Monoclinic MgZnSn2Se3Te from first principles

This crystal was modelled from Mg2Pb2Se3Te (Cm; itself made from PbSe by substitution) by replacing Pb by Sn, then replacing 50% of the Mg by Zn in an ordered pattern.

Our DFT code relaxed the cell in PBEsol, with our DFT code's soft PAW datasets, plane waves to 420 eV, Gaussian smearing of 0.02 eV. That geometry also served for G0W0@r2SCAN (VASP).

Computing times, on virtual CPUs of a shared AMD EPYC server
Method | k-points | One run
PBEsol (our DFT code) | 7×7×4 | 85 s on 1 CPU
r2SCAN (our DFT code) | 7×7×4 | 73 s on 1 CPU
HSE12s (our DFT code) | 4×4×2 | 73 s on 2 CPUs
HSE06 (our DFT code) | 4×4×2 | 66 s on 2 CPUs
G0W0@r2SCAN (VASP) | 4×4×2 | not given
One run is the wall time to compute the 8-atom cell from scratch, at fixed geometry with those k-points, plus any analysis of its bands, orbitals and charges, which differs between methods. Semilocal runs correct the energies, forces and stresses of HSE12s (our DFT code) and HSE06 (our DFT code) for a coarse k-mesh, and a single run's time leaves them out.

An atom moved by 0.9 Å as the cell relaxed, so its bonds may not be those that it was built with. The G0W0@r2SCAN k-mesh misses a band edge, which was reached by a step of 0.23 eV along the PBEsol bands. Spin-orbit coupling is left out of the properties listed below, though the crystal holds Te.

Band gap (eV): PBEsol gives 0.50, G0W0@r2SCAN gives 1.03
Formation energy (eV/atom): PBEsol gives −0.535
Volume per atom (Å³): PBEsol gives 26.56
Bulk modulus (GPa): PBEsol gives 27

In PBEsol the gap is indirect; the valence edge is mainly Se p and Sn s. VdW-DF2 in the program VASP disagrees on the volume per atom, giving 32.11 Å³. The machine-learned potential MACE-MPA-0 disagrees on the volume per atom, giving 28.74 Å³.

At 0 K, PBEsol finds no imaginary vibration at the zone centre.

The crystal is monoclinic (Cm). Its primitive cell in JSON:
{"lattice_angstrom": [[7.4131, -2.0642, -0.1154], [7.4131, 2.0642, -0.1154], [-1.4648, 0.0, 6.9664]], "species": ["Zn", "Mg", "Se", "Se", "Se", "Te", "Sn", "Sn"], "fractional": [[0.2036, 0.2036, 0.8026], [0.5195, 0.5195, 0.5355], [0.3523, 0.3523, 0.0397], [0.6226, 0.6226, 0.8898], [0.9164, 0.9164, 0.5779], [0.1474, 0.1474, 0.4219], [0.9749, 0.9749, 0.9712], [0.7633, 0.7633, 0.2614]]}